Relaxed structures: Mg9LaY2

One point defect at a time was put into Mg9LaY2: Mg vacancy (site 1 of 3); Mg vacancy (site 2 of 3); Mg-on-Y antisite. The perfect cell has 36 atoms. Its lattice was held, and the atoms relaxed.

Mg9LaY2 (C2/m), relaxed in r2SCAN:
{"group": "C2/m", "cell": {"a": 10.507, "b": 6.066, "c": 10.451, "beta": 109.58}, "sites": [["La", "2a", 0, 0, 0], ["Mg", "2d", 0, 0.5, 0.5], ["Mg", "4i", 0.0872, 0.5, 0.2545], ["Mg", "4i", 0.1657, 0.5, 0.9977], ["Mg", "8j", 0.1664, 0.2463, 0.7456], ["Y", "4i", 0.1438, 0, 0.4319]]}

Mg9LaY2 (C2/m), relaxed in PBEsol:
{"group": "C2/m", "cell": {"a": 10.396, "b": 6.002, "c": 10.395, "beta": 109.47}, "sites": [["La", "2a", 0, 0, 0], ["Mg", "2d", 0, 0.5, 0.5], ["Mg", "4i", 0.0875, 0.5, 0.2551], ["Mg", "4i", 0.1658, 0.5, 0.9975], ["Mg", "8j", 0.1663, 0.2462, 0.7449], ["Y", "4i", 0.1443, 0, 0.4336]]}

A neutral Mg vacancy (site 1 of 3) in Mg9LaY2 (C2/m), 36-atom cell, relaxed in r2SCAN:
{"group": "C2/m", "cell": {"a": 10.507, "b": 18.199, "c": 10.451, "beta": 109.58}, "sites": [["La", "2a", 0, 0, 0], ["La", "4g", 0, 0.333, 0], ["Mg", "4h", 0, 0.1666, 0.5], ["Mg", "4i", 0.0875, 0.5, 0.2628], ["Mg", "4i", 0.1628, 0.5, 0.994], ["Mg", "8j", 0.0882, 0.1651, 0.2548], ["Mg", "8j", 0.1616, 0.417, 0.7357], ["Mg", "8j", 0.1644, 0.2524, 0.7452], ["Mg", "8j", 0.1672, 0.1656, 0.9982], ["Mg", "8j", 0.1692, 0.0823, 0.7459], ["Y", "4i", 0.1382, 0, 0.4325], ["Y", "8j", 0.1471, 0.3303, 0.4321]]}

A neutral Mg vacancy (site 1 of 3) in Mg9LaY2 (C2/m), 36-atom cell, relaxed in PBEsol:
{"group": "C2/m", "cell": {"a": 10.396, "b": 18.006, "c": 10.395, "beta": 109.47}, "sites": [["La", "2a", 0, 0, 0], ["La", "4g", 0, 0.3322, 0], ["Mg", "4h", 0, 0.1666, 0.5], ["Mg", "4i", 0.0886, 0.5, 0.2666], ["Mg", "4i", 0.1615, 0.5, 0.9927], ["Mg", "8j", 0.0883, 0.165, 0.2551], ["Mg", "8j", 0.1599, 0.4171, 0.7314], ["Mg", "8j", 0.1643, 0.2524, 0.7449], ["Mg", "8j", 0.1678, 0.1652, 0.9987], ["Mg", "8j", 0.1693, 0.0822, 0.7459], ["Y", "4i", 0.1377, 0, 0.4341], ["Y", "8j", 0.1482, 0.3299, 0.4334]]}

A neutral Mg vacancy (site 2 of 3) in Mg9LaY2 (C2/m), 36-atom cell, relaxed in r2SCAN:
35
Lattice="3.0332 -1.7512 -9.8463 0 -10.5074 0 -9.0997 5.2537 0" pbc="T T T"
Mg -6.065 -3.495 -9.817
Mg -3.038 1.746 -9.817
Mg 1.527 -4.384 -7.45
Mg -1.527 -4.381 -7.449
Mg -0.002 -1.741 -7.449
Mg 1.494 -9.645 -7.328
Mg -3.033 -6.979 -7.328
Mg -4.523 -4.386 -7.327
Mg -6.061 -1.723 -7.328
Mg -4.571 0.857 -7.328
Mg -1.497 0.856 -7.327
Y 0.002 -6.986 -5.617
Y -3.016 -1.761 -5.579
Y -6.082 3.492 -5.617
Mg -0.003 -3.501 -4.971
Mg -6.057 -3.498 -4.909
Mg -3.032 1.741 -4.909
Y 0.001 -10.493 -4.219
Y -3.046 -5.262 -4.219
Y -6.055 -0.007 -4.221
Mg -1.494 -7.86 -2.503
Mg -6.073 -5.284 -2.503
Mg -0.002 -5.277 -2.521
Mg -7.603 -2.602 -2.502
Mg -1.53 -2.619 -2.451
Mg -7.564 2.64 -2.521
Mg -4.581 2.632 -2.502
Mg -4.526 -2.621 -2.423
Mg -3.026 -0.024 -2.423
Mg -3.035 -8.579 -0.018
La -3.037 -5.087 -0.011
Mg -6.22 -3.589 -0.018
La -5.922 -0.084 -0.001
La -0.146 -0.08 -0.011
Mg -8.951 1.665 -0.026

A neutral Mg vacancy (site 2 of 3) in Mg9LaY2 (C2/m), 36-atom cell, relaxed in PBEsol:
35
Lattice="3.001 -1.7326 -9.8003 0 -10.3958 0 -9.003 5.1979 0" pbc="T T T"
Mg -6.001 -3.458 -9.768
Mg -3.007 1.728 -9.768
Mg -1.507 -4.332 -7.431
Mg 1.506 -4.335 -7.437
Mg -0.003 -1.727 -7.431
Mg 1.479 -9.545 -7.282
Mg -2.998 -6.904 -7.282
Mg -4.472 -4.337 -7.281
Mg -5.999 -1.703 -7.283
Mg -4.526 0.849 -7.283
Mg -1.481 0.843 -7.281
Y 0.001 -6.909 -5.58
Y -6.02 3.454 -5.58
Y -2.983 -1.743 -5.528
Mg -0.008 -3.461 -4.957
Mg -5.987 -3.458 -4.882
Mg -3 1.716 -4.882
Y 0.001 -10.38 -4.212
Y -3.014 -5.207 -4.212
Y -5.988 -0.008 -4.214
Mg -1.477 -7.777 -2.498
Mg -6.008 -5.229 -2.498
Mg -0.003 -5.221 -2.522
Mg -7.523 -2.573 -2.497
Mg -7.484 2.613 -2.522
Mg -4.534 2.603 -2.497
Mg -4.474 -2.592 -2.395
Mg -1.516 -2.59 -2.43
Mg -2.993 -0.027 -2.395
Mg -3.002 -8.483 -0.017
La -3.004 -5.029 -0.014
Mg -6.159 -3.554 -0.017
La -5.857 -0.084 -0.006
La -0.148 -0.082 -0.014
Mg -8.851 1.645 -0.029

A neutral Mg-on-Y antisite in Mg9LaY2 (C2/m), 36-atom cell, relaxed in r2SCAN:
36
Lattice="3.0332 -1.7512 -9.8463 0 -10.5074 0 -9.0997 5.2537 0" pbc="T T T"
Mg -6.065 -3.506 -9.813
Mg 0.004 -3.502 -9.813
Mg -3.034 1.752 -9.819
Mg 1.494 -9.641 -7.324
Mg -3.016 -6.978 -7.336
Mg -4.522 -4.382 -7.32
Mg -1.539 -4.389 -7.321
Mg 1.534 -4.4 -7.32
Mg -6.068 -1.726 -7.321
Mg -0.004 -1.727 -7.324
Mg -4.565 0.847 -7.336
Mg -1.49 0.86 -7.336
Y 0.003 -7.005 -5.569
Y -3.032 -1.754 -5.569
Mg -6.071 3.505 -5.609
Mg -6.067 -3.497 -4.919
Mg -0.005 -3.505 -4.919
Mg -3.029 1.749 -4.926
Y -3.065 -5.273 -4.267
Y -6.066 0.037 -4.267
Y 0.03 -0.017 -4.272
Mg -1.504 -7.855 -2.516
Mg -6.069 -5.278 -2.485
Mg 0.013 -5.276 -2.508
Mg -7.614 -2.63 -2.511
Mg -4.524 -2.627 -2.508
Mg -1.53 -2.599 -2.511
Mg -3.049 -0.024 -2.516
Mg -7.563 2.642 -2.485
Mg -4.57 2.639 -2.482
La -3.041 -5.257 -0.102
La -6.067 0.008 -0.102
Mg -6.077 -3.489 -0.006
Mg -0.017 -3.5 -0.006
La 0.003 -0.002 -0.019
Mg -3.013 1.739 -0.008

A neutral Mg-on-Y antisite in Mg9LaY2 (C2/m), 36-atom cell, relaxed in PBEsol:
36
Lattice="3.001 -1.7326 -9.8003 0 -10.3958 0 -9.003 5.1979 0" pbc="T T T"
Mg -6.002 -3.469 -9.764
Mg 0.004 -3.463 -9.764
Mg -3.002 1.733 -9.769
Mg 1.475 -9.535 -7.284
Mg -2.979 -6.902 -7.296
Mg 1.516 -4.359 -7.281
Mg -4.47 -4.331 -7.281
Mg -1.522 -4.342 -7.279
Mg -6.004 -1.709 -7.279
Mg -0.008 -1.708 -7.284
Mg -4.515 0.833 -7.296
Mg -1.474 0.851 -7.293
Mg -6.005 3.467 -5.57
Y 0.003 -6.931 -5.524
Y -2.999 -1.735 -5.524
Mg -6.003 -3.462 -4.895
Mg -0.003 -3.466 -4.895
Mg -2.998 1.731 -4.903
Y -3.024 -5.211 -4.255
Y -6.003 0.027 -4.255
Y 0.024 -0.014 -4.264
Mg -1.488 -7.77 -2.508
Mg -6.005 -5.222 -2.477
Mg 0.014 -5.221 -2.502
Mg -7.535 -2.604 -2.504
Mg -4.474 -2.599 -2.502
Mg -1.513 -2.568 -2.504
Mg -3.019 -0.024 -2.508
Mg -7.483 2.613 -2.477
Mg -4.523 2.611 -2.476
La -3.009 -5.201 -0.119
La -6.003 0.009 -0.119
Mg -0.017 -3.466 -0.006
Mg -6.01 -3.45 -0.006
La 0.003 -0.002 -0.033
Mg -2.982 1.721 -0.008
